Computed properties of Sr2Ca2Bi2Se (I4/mmm)

The starting structure is a calculated one from the Alexandria database (agm004542083).

Method
VASP relaxed the cell in r2SCAN, with PBE PAW potentials (Ca_sv, Se, Sr_sv, Bi_d), a 450 eV cutoff, Gaussian smearing of 0.02 eV. A copy was also relaxed with PBEsol (GPAW).

Computing times, on virtual CPUs of a shared Intel Xeon server
Method | k-points | One run
r2SCAN (VASP) | 5×5×5 | not given
PBEsol (GPAW) | 5×5×5 | 4.6 min on 2 CPUs
r2SCAN+rVV10 (VASP) | 5×5×5 | not given
OFR2 (VASP) | 5×5×5 | not given
ωB97X (VASP) | 3×3×3 | not given
HSE06 (VASP) | 3×3×3 | not given
One run is the wall time to compute the 7-atom cell from scratch, at fixed geometry with those k-points, plus any analysis of its bands, orbitals and charges, which differs between methods.

A machine-learned potential finds that this structure, once disturbed, distorts and gains at least 19 meV per atom. Spin-orbit coupling is left out of the properties listed below, though the crystal holds Bi. Optical values are for the mean permittivity over polarisations, from direct transitions, broadened by 0.1 eV or more, and lack excitons, local fields and phonons. They have a k-mesh of their own (8×8×8), which can leave them a few per cent off. The onset of absorption is not the band gap. In tests on known crystals, it was typically 23% too low in PBEsol and 8% too low in r2SCAN.

Properties
Method | Band gap (eV) | Formation energy (eV/atom) | Volume per atom (Å³) | Onset of strong absorption (10 per μm), in eV
r2SCAN | 0.93 | −1.380 | 35.99 | 1.64
PBEsol | 0.45 | −1.182 | 34.80 | 1.27

In r2SCAN the gap is direct; the valence edge is mainly Bi p. ωB97X typically makes a semiconductor's gap 4.2 eV too wide. The hybrid ωB97X in the program VASP disagrees on the band gap, giving 4.28 eV.

Stability
At 0 K, PBEsol in the program VASP finds no imaginary vibration at the zone centre, though the machine-learned potential PET-OMAD-S finds it unstable, with imaginary vibration in a supercell of 28 atoms (down to 53i cm⁻¹).

Structure
The crystal is tetragonal (I4/mmm). Its primitive cell in JSON:
{"lattice_angstrom": [[0.0, -5.364, 0.0], [-5.364, 0.0, 0.0], [2.682, -2.682, -8.7551]], "species": ["Ca", "Ca", "Se", "Sr", "Sr", "Bi", "Bi"], "fractional": [[0.5, 0.0, 0.0], [0.0, 0.5, 0.0], [0.0, 0.0, 0.0], [0.1772, 0.8228, 0.6456], [0.8228, 0.1772, 0.3544], [0.3695, 0.6305, 0.261], [0.6305, 0.3695, 0.739]]}